Relaxed structures: SnSi2Ge3

One point defect at a time was put into SnSi2Ge3: Si vacancy (site 2 of 2); Sn vacancy; O interstitial. The perfect cell has 24 atoms. Its lattice was held, and the atoms relaxed.

SnSi2Ge3 (P3m1), relaxed in r2SCAN:
{"group": "P3m1", "cell": {"a": 4.054, "c": 9.976}, "sites": [["Ge", "1a", 0, 0, 0.2317], ["Ge", "1b", "1/3", "2/3", 0.5995], ["Ge", "1c", "2/3", "1/3", 0.9167], ["Si", "1a", 0, 0, 0.9928], ["Si", "1c", "2/3", "1/3", 0.6751], ["Sn", "1b", "1/3", "2/3", 0.3342]]}

A neutral Si vacancy (site 2 of 2) in SnSi2Ge3 (P3m1), 24-atom cell, relaxed in r2SCAN:
{"group": "P3m1", "cell": {"a": 8.107, "c": 9.976}, "sites": [["Ge", "1a", 0, 0, 0.8839], ["Ge", "1b", "1/3", "2/3", 0.5965], ["Ge", "1c", "2/3", "1/3", 0.2331], ["Ge", "3d", 0.0028, 0.5014, 0.92], ["Ge", "3d", 0.1639, 0.3278, 0.2287], ["Ge", "3d", 0.3406, 0.1703, 0.6074], ["Si", "1c", "2/3", "1/3", 0.9923], ["Si", "3d", 0.0025, 0.5013, 0.6789], ["Si", "3d", 0.1623, 0.3247, 0.9874], ["Sn", "1b", "1/3", "2/3", 0.3275], ["Sn", "3d", 0.3321, 0.1661, 0.3414]]}

A neutral Sn vacancy in SnSi2Ge3 (P3m1), 24-atom cell, relaxed in r2SCAN:
{"group": "P3m1", "cell": {"a": 8.107, "c": 9.976}, "sites": [["Ge", "1a", 0, 0, 0.62], ["Ge", "1b", "1/3", "2/3", 0.2312], ["Ge", "1c", "2/3", "1/3", 0.9261], ["Ge", "3d", 0.1649, 0.3299, 0.9145], ["Ge", "3d", 0.2651, 0.1326, 0.2407], ["Ge", "3d", 0.5021, 0.0042, 0.5925], ["Si", "1b", "1/3", "2/3", 0.9897], ["Si", "1c", "2/3", "1/3", 0.6801], ["Si", "3d", 0.1692, 0.3384, 0.6694], ["Si", "3d", 0.3286, 0.1643, 0.9992], ["Sn", "3d", 0.5066, 0.0133, 0.3231]]}

A neutral Sn vacancy in SnSi2Ge3 (P3m1), 24-atom cell, relaxed in PBEsol:
{"group": "P3m1", "cell": {"a": 8.097, "c": 9.958}, "sites": [["Ge", "1a", 0, 0, 0.6146], ["Ge", "1b", "1/3", "2/3", 0.2297], ["Ge", "1c", "2/3", "1/3", 0.9302], ["Ge", "3d", 0.1643, 0.3286, 0.9137], ["Ge", "3d", 0.2463, 0.1232, 0.2429], ["Ge", "3d", 0.5027, 0.0054, 0.5921], ["Si", "1b", "1/3", "2/3", 0.988], ["Si", "1c", "2/3", "1/3", 0.6832], ["Si", "3d", 0.169, 0.338, 0.668], ["Si", "3d", 0.3276, 0.1638, 0.0017], ["Sn", "3d", 0.511, 0.0221, 0.3214]]}

A neutral O interstitial in SnSi2Ge3 (P3m1), 24-atom cell, relaxed in r2SCAN:
25
Lattice="4.0536 -7.0211 0 -8.1073 0 0 0 0 -9.9758" pbc="T T T"
Si -2.101 -3.509 -9.953
Si 1.944 -3.527 -9.965
Si -4.132 -0.019 -9.955
Si 4.029 -6.999 -9.884
Ge 1.944 -5.874 -9.206
Ge -2.07 -5.836 -9.154
Ge -4.143 -2.365 -9.203
Ge -0.065 -2.335 -9.189
Si 1.826 -5.923 -6.806
Si -2.131 -5.844 -6.764
Si -4.308 -2.59 -6.82
Si 0.07 -2.321 -6.783
Ge -4.28 -4.857 -6.056
Ge -0.121 -4.658 -5.999
O -2.933 -2.312 -6.02
Ge -6.076 -1.165 -6.037
Ge -1.703 -1.019 -5.826
Sn -0.091 -4.687 -3.368
Sn -4.105 -4.623 -3.416
Sn -6.092 -1.2 -3.389
Sn -1.905 -1.036 -3.218
Ge 1.944 -3.538 -2.364
Ge -2.08 -3.44 -2.372
Ge -4.08 -0.012 -2.362
Ge -3.931 -6.905 -2.26
